Relaxed structures: La2YAlO6

In La2YAlO6, every La atom was replaced by Sc or Lu. Each began in the structure of La2YAlO6, and the atoms and the lattice relaxed within its symmetry.

La2YAlO6 (R-3), relaxed in r2SCAN (our DFT code):
{"group": "R-3", "cell": {"a": 5.757, "c": 13.65}, "sites": [["Al", "3b", 0, 0, 0.5], ["La", "6c", 0, 0, 0.2574], ["O", "18f", 0.0319, 0.4304, 0.2477], ["Y", "3a", 0, 0, 0]]}

La2YAlO6 (R-3), relaxed in PBEsol (our DFT code):
{"group": "R-3", "cell": {"a": 5.74, "c": 13.539}, "sites": [["Al", "3b", 0, 0, 0.5], ["La", "6c", 0, 0, 0.2588], ["O", "18f", 0.0323, 0.4286, 0.2484], ["Y", "3a", 0, 0, 0]]}

La2YAlO6 (R-3), relaxed in OFR2 (VASP):
{"group": "R-3", "cell": {"a": 5.736, "c": 13.556}, "sites": [["Al", "3b", 0, 0, 0.5], ["La", "6c", 0, 0, 0.2581], ["O", "18f", 0.0319, 0.4285, 0.2481], ["Y", "3a", 0, 0, 0]]}

Sc2YAlO6 (R-3), relaxed in PBEsol (our DFT code):
{"group": "R-3", "cell": {"a": 5.448, "c": 13.61}, "sites": [["Al", "3b", 0, 0, 0.5], ["O", "18f", 0.0016, 0.7194, 0.5872], ["Sc", "6c", 0, 0, 0.2942], ["Y", "3a", 0, 0, 0]]}

Sc2YAlO6 (R-3), relaxed in OFR2 (VASP):
{"group": "R-3", "cell": {"a": 5.454, "c": 13.597}, "sites": [["Al", "3b", 0, 0, 0.5], ["O", "18f", 0.0027, 0.2827, 0.5869], ["Sc", "6c", 0, 0, 0.2935], ["Y", "3a", 0, 0, 0]]}

Lu2YAlO6 (R-3), relaxed in r2SCAN (our DFT code):
{"group": "R-3", "cell": {"a": 5.61, "c": 13.523}, "sites": [["Al", "3b", 0, 0, 0.5], ["Lu", "6c", 0, 0, 0.2833], ["O", "18f", 0.0228, 0.2867, 0.5859], ["Y", "3a", 0, 0, 0]]}

Lu2YAlO6 (R-3), relaxed in PBEsol (our DFT code):
{"group": "R-3", "cell": {"a": 5.593, "c": 13.508}, "sites": [["Al", "3b", 0, 0, 0.5], ["Lu", "6c", 0, 0, 0.2838], ["O", "18f", 0.0231, 0.2874, 0.5862], ["Y", "3a", 0, 0, 0]]}

Lu2YAlO6 (R-3), relaxed in LDA (VASP):
{"group": "R-3", "cell": {"a": 5.555, "c": 13.34}, "sites": [["Al", "3b", 0, 0, 0.5], ["Lu", "6c", 0, 0, 0.2825], ["O", "18f", 0.0241, 0.2873, 0.5861], ["Y", "3a", 0, 0, 0]]}

Lu2YAlO6 (R-3), relaxed in OFR2 (VASP):
{"group": "R-3", "cell": {"a": 5.594, "c": 13.485}, "sites": [["Al", "3b", 0, 0, 0.5], ["Lu", "6c", 0, 0, 0.2832], ["O", "18f", 0.0239, 0.2878, 0.586], ["Y", "3a", 0, 0, 0]]}

Lu2YAlO6 (R-3), held on the lattice of La2YAlO6, relaxed in r2SCAN (our DFT code):
{"group": "R-3", "cell": {"a": 5.757, "c": 13.652}, "sites": [["Al", "3b", 0, 0, 0.5], ["Lu", "6c", 0, 0, 0.2869], ["O", "18f", 0.0204, 0.284, 0.5873], ["Y", "3a", 0, 0, 0]]}

Lu2YAlO6 (R-3), held on the lattice of La2YAlO6, relaxed in PBEsol (our DFT code):
{"group": "R-3", "cell": {"a": 5.74, "c": 13.539}, "sites": [["Al", "3b", 0, 0, 0.5], ["Lu", "6c", 0, 0, 0.2865], ["O", "18f", 0.0212, 0.2852, 0.5876], ["Y", "3a", 0, 0, 0]]}

Lu2YAlO6 (R-3), held on the lattice of La2YAlO6, relaxed in OFR2 (VASP):
{"group": "R-3", "cell": {"a": 5.735, "c": 13.558}, "sites": [["Al", "3b", 0, 0, 0.5], ["Lu", "6c", 0, 0, 0.2861], ["O", "18f", 0.0215, 0.2855, 0.5873], ["Y", "3a", 0, 0, 0]]}
